Relaxed structures: TaCoAl5

In TaCoAl5, one Co atom in 4 was replaced by Cu or Ir. All runs used one cell of 28 atoms, in which the atoms and the lattice relaxed.

Cu substituting for Co in TaCoAl5 (P4/mmm), 1 in 4, relaxed in r2SCAN:
{"group": "I4/mmm", "cell": {"a": 8.112, "c": 13.007}, "sites": [["Al", "8f", 0.25, 0.25, 0.25], ["Al", "16n", 0, 0.2499, 0.4002], ["Al", "16n", 0, 0.2541, 0.102], ["Co", "2b", 0, 0, 0.5], ["Co", "4c", 0, 0.5, 0], ["Cu", "2a", 0, 0, 0], ["Ta", "4d", 0, 0.5, 0.25], ["Ta", "4e", 0, 0, 0.2511]]}

Cu substituting for Co in TaCoAl5 (P4/mmm), 1 in 4, relaxed in PBEsol:
{"group": "I4/mmm", "cell": {"a": 8.103, "c": 12.995}, "sites": [["Al", "8f", 0.25, 0.25, 0.25], ["Al", "16n", 0, 0.25, 0.3999], ["Al", "16n", 0, 0.2539, 0.1022], ["Co", "2b", 0, 0, 0.5], ["Co", "4c", 0, 0.5, 0], ["Cu", "2a", 0, 0, 0], ["Ta", "4d", 0, 0.5, 0.25], ["Ta", "4e", 0, 0, 0.2515]]}

Cu substituting for Co in TaCoAl5 (P4/mmm), 1 in 4, relaxed in r2SCAN+rVV10:
{"group": "I4/mmm", "cell": {"a": 8.097, "c": 12.992}, "sites": [["Al", "8f", 0.25, 0.25, 0.25], ["Al", "16n", 0, 0.2499, 0.4002], ["Al", "16n", 0, 0.254, 0.1019], ["Co", "2b", 0, 0, 0.5], ["Co", "4c", 0, 0.5, 0], ["Cu", "2a", 0, 0, 0], ["Ta", "4d", 0, 0.5, 0.25], ["Ta", "4e", 0, 0, 0.2511]]}

Cu substituting for Co in TaCoAl5 (P4/mmm), 1 in 4, relaxed in HSE06:
{"group": "I4/mmm", "cell": {"a": 8.104, "c": 13.013}, "sites": [["Al", "8f", 0.25, 0.25, 0.25], ["Al", "16n", 0, 0.2498, 0.4007], ["Al", "16n", 0, 0.2549, 0.1017], ["Co", "2b", 0, 0, 0.5], ["Co", "4c", 0, 0.5, 0], ["Cu", "2a", 0, 0, 0], ["Ta", "4d", 0, 0.5, 0.25], ["Ta", "4e", 0, 0, 0.2516]]}

Ir substituting for Co in TaCoAl5 (P4/mmm), 1 in 4, relaxed in r2SCAN:
{"group": "I4/mmm", "cell": {"a": 8.144, "c": 13.018}, "sites": [["Al", "8f", 0.25, 0.25, 0.25], ["Al", "16n", 0, 0.2492, 0.4003], ["Al", "16n", 0, 0.257, 0.1023], ["Co", "2b", 0, 0, 0.5], ["Co", "4c", 0, 0.5, 0], ["Ir", "2a", 0, 0, 0], ["Ta", "4d", 0, 0.5, 0.25], ["Ta", "4e", 0, 0, 0.2502]]}

Ir substituting for Co in TaCoAl5 (P4/mmm), 1 in 4, relaxed in PBEsol:
{"group": "I4/mmm", "cell": {"a": 8.14, "c": 12.988}, "sites": [["Al", "8f", 0.25, 0.25, 0.25], ["Al", "16n", 0, 0.2492, 0.3999], ["Al", "16n", 0, 0.257, 0.1026], ["Co", "2b", 0, 0, 0.5], ["Co", "4c", 0, 0.5, 0], ["Ir", "2a", 0, 0, 0], ["Ta", "4d", 0, 0.5, 0.25], ["Ta", "4e", 0, 0, 0.25]]}

Ir substituting for Co in TaCoAl5 (P4/mmm), 1 in 4, relaxed in r2SCAN+rVV10:
{"group": "I4/mmm", "cell": {"a": 8.129, "c": 13.002}, "sites": [["Al", "8f", 0.25, 0.25, 0.25], ["Al", "16n", 0, 0.2492, 0.4003], ["Al", "16n", 0, 0.257, 0.1023], ["Co", "2b", 0, 0, 0.5], ["Co", "4c", 0, 0.5, 0], ["Ir", "2a", 0, 0, 0], ["Ta", "4d", 0, 0.5, 0.25], ["Ta", "4e", 0, 0, 0.2501]]}

Ir substituting for Co in TaCoAl5 (P4/mmm), 1 in 4, relaxed in HSE06:
{"group": "I4/mmm", "cell": {"a": 8.129, "c": 13.022}, "sites": [["Al", "8f", 0.25, 0.25, 0.25], ["Al", "16n", 0, 0.2491, 0.401], ["Al", "16n", 0, 0.2574, 0.1016], ["Co", "2b", 0, 0, 0.5], ["Co", "4c", 0, 0.5, 0], ["Ir", "2a", 0, 0, 0], ["Ta", "4d", 0, 0.5, 0.25], ["Ta", "4e", 0, 0, 0.2504]]}
